Relaxed structures: Cd2HfZrN4

The Cd and Zr atoms of Cd2HfZrN4 were arranged in different patterns on the sites that they share. All patterns used one cell of 16 atoms with 6 of these sites, and the atoms and the lattice relaxed.

Cd2HfZrN4 (P2/m), relaxed in r2SCAN:
{"group": "P2/m", "cell": {"a": 5.72, "b": 3.302, "c": 5.738, "beta": 109.41}, "sites": [["Cd", "1a", 0, 0, 0], ["Cd", "1e", 0.5, 0.5, 0], ["Hf", "1f", 0, 0.5, 0.5], ["N", "2m", 0.2352, 0, 0.712], ["N", "2n", 0.2606, 0.5, 0.2884], ["Zr", "1g", 0.5, 0, 0.5]]}

Cd2HfZrN4 (Cmmm), relaxed in r2SCAN:
{"group": "Cmmm", "cell": {"a": 6.582, "b": 9.211, "c": 3.287}, "sites": [["Cd", "4e", 0.25, 0.25, 0], ["Hf", "2d", 0, 0, 0.5], ["N", "4g", 0.2444, 0, 0], ["N", "4j", 0, 0.2501, 0.5], ["Zr", "2c", 0, 0.5, 0.5]]}

Cd2HfZrN4 (Cmmm), relaxed in PBEsol:
{"group": "Cmmm", "cell": {"a": 6.532, "b": 9.182, "c": 3.264}, "sites": [["Cd", "4e", 0.25, 0.25, 0], ["Hf", "2d", 0, 0, 0.5], ["N", "4g", 0.2451, 0, 0], ["N", "4j", 0, 0.2501, 0.5], ["Zr", "2c", 0, 0.5, 0.5]]}

Cd2HfZrN4 (Imma), Imma order with 62% unlike pairs, unstable to distortion according to a learned potential, relaxed in PBEsol:
{"group": "Imma", "cell": {"a": 6.543, "b": 9.306, "c": 6.527}, "sites": [["Cd", "4a", 0, 0, 0], ["Cd", "4c", 0.25, 0.25, 0.25], ["Hf", "4d", 0.25, 0.25, 0.75], ["N", "4e", 0, 0.25, 0.524], ["N", "4e", 0, 0.25, 0.9754], ["N", "8g", 0.25, 0.0142, 0.75], ["Zr", "4b", 0, 0, 0.5]]}

Cd2HfZrN4 (Imma), Imma order with 46% unlike pairs, relaxed in r2SCAN:
{"group": "Imma", "cell": {"a": 6.592, "b": 6.63, "c": 9.348}, "sites": [["Cd", "4b", 0, 0, 0.5], ["Cd", "4c", 0.25, 0.25, 0.25], ["Hf", "4d", 0.25, 0.25, 0.75], ["N", "8h", 0, 0.0264, 0.7617], ["N", "8i", 0.2263, 0.25, 0.9867], ["Zr", "4a", 0, 0, 0]]}

Cd2HfZrN4 (Imma), Imma order with 46% unlike pairs, relaxed in PBEsol:
{"group": "Imma", "cell": {"a": 6.555, "b": 6.592, "c": 9.296}, "sites": [["Cd", "4b", 0, 0, 0.5], ["Cd", "4c", 0.25, 0.25, 0.25], ["Hf", "4d", 0.25, 0.25, 0.75], ["N", "8h", 0, 0.0262, 0.7618], ["N", "8i", 0.226, 0.25, 0.9868], ["Zr", "4a", 0, 0, 0]]}
